Magnetic moments of EuGe2P2 (P42mc)

The starting structure is that of BaGe2P2 (P42mc), with Ba replaced by Eu.

Method
VASP relaxed the atoms and the lattice in PBE+U, with PBE PAW potentials (P, Ge_d, Eu), a 520 eV cutoff, Gaussian smearing of 0.1 eV, U = 6 eV on Eu f and 4×4×3 k-points along the computed cell's own vectors. The spins are collinear and spin–orbit coupling is left out, so no moment has an orbital part. An atom's moment is the part within a sphere round it, so the atoms' moments needn't add up to the cell's. In a test, a search of spin orders like the one below ended with antiparallel spins for three in four known antiferromagnets, and with parallel ones for seven in eight ferromagnets.

Computing times, on virtual CPUs of a shared Intel Xeon server
Method | k-points | Work | Runs | Total CPU time
PBE+U (VASP) | 4×4×3 | 1 cell of 20 atoms, relaxed | 6 | 18 h
A total includes any relaxation, mostly from another method's geometry, and further runs for band edges, spin states, other properties or references, whose cells and meshes can differ.

The PBE+U formation energy is against the pure elements, each relaxed by the same method, and has no fitted corrections. In a test on known compounds, such values lay typically 0.05 eV per atom from measured enthalpies, and over 0.18 in one case of ten. It doesn't show whether the crystal is stable against other compounds.

Structure
The crystal is tetragonal, P42mc (No. 105), with a = 7.537 Å, c = 8.333 Å. These and the sites are of the conventional cell, and the computed one has 20 atoms.

Element | Site | Position | Spin moment in PBE+U (μB)
P | 8f | 0.2272, 0.2389, 0.2574 | −0.02
Ge | 4e | 0.1659, 1/2, 0.1177 | 0.00
Ge | 4e | 1/2, 0.3288, 0.3623 | 0.00
Eu | 2c | 1/2, 0, 0.0279 | 6.74
Eu | 2a | 0, 0, 0.4947 | 6.74

Results
Property | Method and value
Net spin moment of the 20-atom cell | PBE+U gives 28.00 μB
Formation energy | PBE+U gives −0.472 eV/atom
Volume | PBE+U gives 23.67 Å³ per atom

In PBE+U the state given has parallel spins, and no gap or one of under 0.1 eV. Its spins started with sizes of 7 μB on Eu. The crystal was first relaxed from a start with parallel spins, and two other patterns of signs were then tried at that geometry. The first state is the one given. The nearest other had antiparallel spins that cancel, and lay within 1 meV per atom of Eu of it, above or below. So small a difference leaves the true order open. The relaxation kept the symmetry of the atoms and their starting spins. Any distortions of under 0.02 Å were then averaged out.